Relaxed structures: GeSi4C

One point defect at a time was put into GeSi4C: C vacancy; C-on-Si antisite (next to 1 Ge and 3 Si); C-on-Si antisite (next to 1 C). The perfect cell has 30 atoms. Its lattice was held, and the atoms relaxed.

GeSi4C (Imm2), relaxed in r2SCAN (VASP):
{"group": "Imm2", "cell": {"a": 3.631, "b": 10.891, "c": 5.138}, "sites": [["C", "2a", 0, 0, 0.7339], ["Ge", "2b", 0, 0.5, 0.4509], ["Si", "4d", 0, 0.1446, 0.5288], ["Si", "4d", 0, 0.3324, 0.7538]]}

GeSi4C (Imm2), relaxed in PBEsol (GPAW):
{"group": "Imm2", "cell": {"a": 3.621, "b": 10.902, "c": 5.138}, "sites": [["C", "2a", 0, 0, 0.7357], ["Ge", "2b", 0, 0.5, 0.4492], ["Si", "4d", 0, 0.1441, 0.5298], ["Si", "4d", 0, 0.3323, 0.753]]}

A neutral C vacancy in GeSi4C (Imm2), 30-atom cell, relaxed in r2SCAN (VASP):
29
Lattice="5.446 -5.4456 2.5692 -5.446 -5.4456 -2.5692 7.2613 0 -5.1385" pbc="T T T"
C 1.839 -5.446 -6.341
Si 1.811 -7.022 -5.285
Si 5.446 -7.014 -5.27
Si 1.811 -3.869 -5.285
Si 5.446 -3.877 -5.27
Si 0.003 -7.311 -3.857
Si 0.003 -3.58 -3.857
Si 3.622 -7.244 -3.849
Si 7.262 -7.249 -3.831
Si 3.622 -3.647 -3.849
Si 7.262 -3.642 -3.831
Si 3.662 -9.307 -2.725
Si 3.662 -1.584 -2.725
Ge -3.629 -5.446 -2.322
Ge -0.064 -5.446 -2.306
Ge 10.951 -5.446 -2.34
Ge 3.491 -5.446 -2.198
Ge 7.41 -5.446 -2.202
Si 1.791 -9.094 -1.349
Si 1.791 -1.797 -1.349
C -1.835 -5.446 -1.201
C 1.68 -5.446 -1.185
C 9.217 -5.446 -1.205
Si 5.446 -6.885 -0.264
Si 5.446 -4.006 -0.264
Si 1.78 -7.039 -0.154
Si 1.78 -3.852 -0.154
Si 3.66 -7.269 1.227
Si 3.66 -3.622 1.227

A neutral C vacancy in GeSi4C (Imm2), 30-atom cell, relaxed in PBEsol (GPAW):
29
Lattice="5.4314 -5.451 2.5691 -5.4314 -5.451 -2.5691 7.2418 0 -5.1381" pbc="T T T"
C 1.833 -5.451 -6.346
Si 1.8 -7.023 -5.282
Si 5.433 -7.019 -5.277
Si 1.8 -3.879 -5.282
Si 5.433 -3.883 -5.277
Si 0.002 -7.334 -3.833
Si 7.241 -7.255 -3.814
Si 3.615 -7.249 -3.839
Si 3.615 -3.653 -3.839
Si 0.002 -3.568 -3.833
Si 7.241 -3.647 -3.814
Si 3.655 -9.319 -2.723
Si 3.655 -1.583 -2.723
Ge -3.623 -5.451 -2.32
Ge -0.065 -5.451 -2.302
Ge 10.924 -5.451 -2.342
Ge 3.506 -5.451 -2.165
Ge 7.368 -5.451 -2.168
Si 1.766 -9.1 -1.358
Si 1.766 -1.802 -1.358
C -1.833 -5.451 -1.208
C 1.674 -5.451 -1.182
C 9.196 -5.451 -1.206
Si 5.433 -6.835 -0.318
Si 5.433 -4.067 -0.318
Si 1.775 -7.046 -0.155
Si 1.775 -3.855 -0.155
Si 3.671 -7.282 1.215
Si 3.671 -3.62 1.215

A neutral C-on-Si antisite (next to 1 Ge and 3 Si) in GeSi4C (Imm2), 30-atom cell, relaxed in r2SCAN (VASP):
30
Lattice="5.446 -5.4456 2.5692 -5.446 -5.4456 -2.5692 7.2613 0 -5.1385" pbc="T T T"
C 1.783 -5.488 -6.387
Si 5.448 -3.575 -5.455
Si 1.823 -7.037 -5.285
Si 5.492 -6.915 -5.275
Si 1.769 -3.888 -5.32
Si 3.64 -3.617 -3.957
Si -0.031 -7.284 -3.891
Si 3.668 -7.269 -3.864
Si 7.327 -7.272 -3.88
Si 7.21 -3.613 -3.903
Si -0.012 -3.63 -3.833
Si 3.668 -9.366 -2.757
Si 3.559 -1.606 -2.745
Ge 10.884 -5.59 -2.486
Ge 0.043 -5.479 -2.287
Ge 7.187 -5.484 -2.294
Ge -3.619 -5.442 -2.33
Ge 3.659 -5.445 -2.303
Si 1.867 -9.05 -1.304
C 9.064 -5.497 -1.268
Si 1.74 -1.844 -1.285
C -1.795 -5.315 -1.207
C 1.91 -5.492 -1.117
C 5.379 -5.494 -1.093
Si 1.826 -3.881 -0.111
Si 5.443 -3.854 -0.116
Si 2.052 -7.057 0.019
Si 5.224 -7.063 0.036
C 3.632 -7.245 1.192
Si 3.634 -3.578 1.286

A neutral C-on-Si antisite (next to 1 Ge and 3 Si) in GeSi4C (Imm2), 30-atom cell, relaxed in PBEsol (GPAW):
30
Lattice="5.4314 -5.451 2.5691 -5.4314 -5.451 -2.5691 7.2418 0 -5.1381" pbc="T T T"
C 1.771 -5.5 -6.401
Si 5.434 -3.563 -5.469
Si 1.819 -7.042 -5.287
Si 5.477 -6.902 -5.277
Si 1.759 -3.903 -5.329
Si 3.633 -3.627 -3.963
Si -0.035 -7.291 -3.89
Si 3.661 -7.282 -3.858
Si 7.309 -7.285 -3.881
Si 7.182 -3.621 -3.897
Si -0.008 -3.63 -3.823
Si 3.666 -9.389 -2.762
Si 3.545 -1.61 -2.754
Ge 10.853 -5.603 -2.486
Ge 0.05 -5.485 -2.272
Ge 3.651 -5.453 -2.296
Ge 7.162 -5.496 -2.284
Ge -3.61 -5.443 -2.324
Si 1.866 -9.052 -1.306
C 9.044 -5.509 -1.284
Si 1.735 -1.85 -1.28
C -1.79 -5.305 -1.214
C 1.904 -5.499 -1.121
C 5.368 -5.502 -1.094
Si 1.82 -3.892 -0.107
Si 5.427 -3.859 -0.117
Si 2.054 -7.059 0.02
Si 5.205 -7.063 0.041
C 3.622 -7.24 1.2
Si 3.624 -3.572 1.298

A neutral C-on-Si antisite (next to 1 C) in GeSi4C (Imm2), 30-atom cell, relaxed in r2SCAN (VASP):
30
Lattice="5.446 -5.4456 2.5692 -5.446 -5.4456 -2.5692 7.2613 0 -5.1385" pbc="T T T"
C 1.876 -5.444 -6.316
Si 1.855 -7.052 -5.255
Si 1.752 -3.859 -5.276
Si 5.394 -3.862 -5.288
Si 5.433 -7.06 -5.221
Si -0.252 -3.649 -4.055
Si 0.005 -7.273 -3.872
Si 7.314 -7.268 -3.882
Si 3.576 -3.565 -3.851
Si 7.252 -3.617 -3.893
Si 3.633 -7.506 -3.735
C 3.632 -9.29 -2.7
Si 3.622 -1.468 -2.667
Ge -3.608 -5.441 -2.358
Ge 3.623 -5.486 -2.341
Ge -0.061 -5.434 -2.337
Ge 7.301 -5.4 -2.285
Ge 10.897 -5.401 -2.243
Si 2.059 -9.1 -1.497
Si 1.78 -1.853 -1.329
C -1.868 -5.477 -1.166
C 5.441 -5.463 -1.221
C 1.804 -5.439 -1.225
C 9.085 -5.194 -1.02
Si 1.844 -7.062 -0.231
Si 5.394 -7.068 -0.202
Si 5.531 -3.892 -0.169
Si 1.847 -3.884 -0.144
Si 3.603 -7.236 1.281
Si 3.709 -3.625 1.276

A neutral C-on-Si antisite (next to 1 C) in GeSi4C (Imm2), 30-atom cell, relaxed in PBEsol (GPAW):
30
Lattice="5.4314 -5.451 2.5691 -5.4314 -5.451 -2.5691 7.2418 0 -5.1381" pbc="T T T"
C 1.876 -5.447 -6.32
Si 1.856 -7.053 -5.257
Si 1.745 -3.864 -5.274
Si 5.374 -3.866 -5.295
Si 5.415 -7.059 -5.217
Si -0.264 -3.658 -4.058
Si 0.005 -7.281 -3.869
Si 7.301 -7.273 -3.877
Si 7.23 -3.617 -3.892
Si 3.565 -3.559 -3.841
Si 3.622 -7.529 -3.725
C 3.623 -9.316 -2.717
Si 3.612 -1.454 -2.671
Ge -3.6 -5.445 -2.354
Ge 3.612 -5.496 -2.337
Ge -0.063 -5.439 -2.326
Ge 7.286 -5.402 -2.273
Ge 10.868 -5.403 -2.225
Si 2.065 -9.113 -1.504
Si 1.772 -1.86 -1.328
C -1.865 -5.483 -1.171
C 5.425 -5.473 -1.231
C 1.796 -5.444 -1.236
C 9.062 -5.182 -1.017
Si 1.84 -7.071 -0.246
Si 5.375 -7.078 -0.211
Si 5.52 -3.904 -0.174
Si 1.847 -3.896 -0.144
Si 3.589 -7.237 1.286
Si 3.707 -3.625 1.284
